RbH2ZnOI3 (Cc)

This crystal was built from RbH2CdOI3 (Cc) by replacing Cd by Zn.

Structure relaxed by PBEsol in the program VASP. Also run on that structure: the hybrid HSE06@PBE (GPAW). Relaxed separately: the machine-learned potential MACE-MPA-0.

Computing times, on virtual CPUs of a shared server
Method | k-points | One run
PBEsol (VASP) | 3×3×3 | not given
r2SCAN (VASP) | 3×3×3 | not given
HSE06@PBE (GPAW) | 2×2×2 | 3 min on 6 CPUs
MACE-MPA-0 | n/a | under 1 s on 1 CPU
One run is the wall time to compute the 16-atom cell from scratch, at fixed geometry with those k-points, plus any analysis of its bands, orbitals and charges, which differs between methods.

Spin-orbit coupling is left out of the properties listed below, though the crystal holds I. The formation energy's elemental references include the I2 molecule.

The crystal is monoclinic (Cc). Its primitive cell in fractional coordinates:
a, b, c = 7.443, 7.443, 8.25 Å; α, β, γ = 90.16°, 90.16°, 86.96°
H 0.5358 0.83 0.2876
H 0.83 0.5358 0.7876
H 0.3742 0.7077 0.271
H 0.7077 0.3742 0.771
O 0.4859 0.7214 0.3341
O 0.7214 0.4859 0.8341
Rb 0.7433 0.4672 0.1774
Rb 0.4672 0.7433 0.6774
Zn 0.9685 0.0271 0.5266
Zn 0.0271 0.9685 0.0266
I 0.6469 0.171 0.5259
I 0.171 0.6469 0.0259
I 0.1509 0.1508 0.7774
I 0.1508 0.1509 0.2774
I 0.9874 0.6816 0.5275
I 0.6816 0.9874 0.0275

Zn has 4 I at 2.57 to 2.66 Å.

At 0 K, MACE-MPA-0 finds no imaginary vibration at the zone centre.

Property | Method and value
Band gap (eV) | PBEsol gives 2.81, HSE06@PBE gives 3.89
Formation energy (eV/atom) | PBEsol gives −1.119, MACE-MPA-0 gives −1.154
Volume per atom (Å³) | PBEsol gives 28.53, MACE-MPA-0 gives 32.50
Bulk modulus (GPa) | MACE-MPA-0 gives 7
Harmonic-mean electron mass (m_e) | PBEsol gives 0.314
Harmonic-mean hole mass (m_e) | PBEsol gives 0.85

In PBEsol the gap is direct; the valence edge is mainly I p; the conduction edge is mainly Zn s and I s.